Ca2Zn3O5 (R-3m)

This crystal was built from Mg2Zn3O5 (R-3m; itself made from ZnO by substitution) by replacing Mg by Ca.

Method
r2SCAN: meta-GGA DFT (VASP), gave the structure
HSE06: hybrid DFT (VASP), at the r2SCAN geometry

Computing times, on virtual CPUs of a shared AMD EPYC server
Method | k-points | One run
r2SCAN (VASP) | 12×12×12 | 3.8 min on 12 CPUs
mBJ (VASP) | 12×12×12 | 6.2 min on 4 CPUs
HSE06 (VASP) | 7×7×7 | 3.4 h on 16 CPUs
One run is the wall time to compute the 10-atom cell from scratch, at fixed geometry with those k-points, plus any analysis of its bands, orbitals and charges, which differs between methods.

For the thermal conductivity, force constants were fitted to randomly displaced supercells, with k-meshes of their own, for the phonons' Boltzmann equation with three-phonon, four-phonon and isotope scattering. The crystal is perfect, ordered and at its 0 K volume, and conduction and scattering by electrons are left out. With r2SCAN or PBEsol, half of about 90 measured crystals came within a fifth and nine in ten within a factor of 2, not counting the softest and most anharmonic, for which no value is given. Heat that tunnels between modes is added, by Wigner's formula. Where no program gave Born charges under r2SCAN, PBEsol's were used, which in eleven tests changed a value by up to 4%. Where vibrations are sensitive to thermal motion, as here, PBEsol has typically come out a sixth too low. A random alloy can conduct several times less than an ordered one, and tens of times less if its masses differ widely. A learned potential lacks long-range dipole forces, and is typically 10 to 25% from DFT.

Structure
The crystal is trigonal (R-3m). Its primitive cell in JSON:
{"lattice_angstrom": [[1.5989, 2.7694, 0.0], [-1.5989, 2.7694, 0.0], [0.0, -1.8463, 12.7016]], "species": ["O", "O", "O", "O", "O", "Ca", "Ca", "Zn", "Zn", "Zn"], "fractional": [[0.1048, 0.1048, 0.3145], [0.6976, 0.6976, 0.0928], [0.3024, 0.3024, 0.9072], [0.8952, 0.8952, 0.6855], [0.5, 0.5, 0.5], [0.4012, 0.4012, 0.2037], [0.5988, 0.5988, 0.7963], [0.8024, 0.8024, 0.4073], [0.0, 0.0, 0.0], [0.1976, 0.1976, 0.5927]]}

Properties
Band gap (eV): r2SCAN gives 2.74, HSE06 gives 3.82
Formation energy (eV/atom): r2SCAN gives −2.177
Volume per atom (Å³): r2SCAN gives 11.25
Mean lattice thermal conductivity at 300 K (W/(m K)): r2SCAN gives 3.57

In r2SCAN the gap is nearly direct; the valence edge is mainly O p; the conduction edge is mainly Zn s and O s.

Stability
At 0 K, PBEsol in the program VASP finds no imaginary vibration at the zone centre.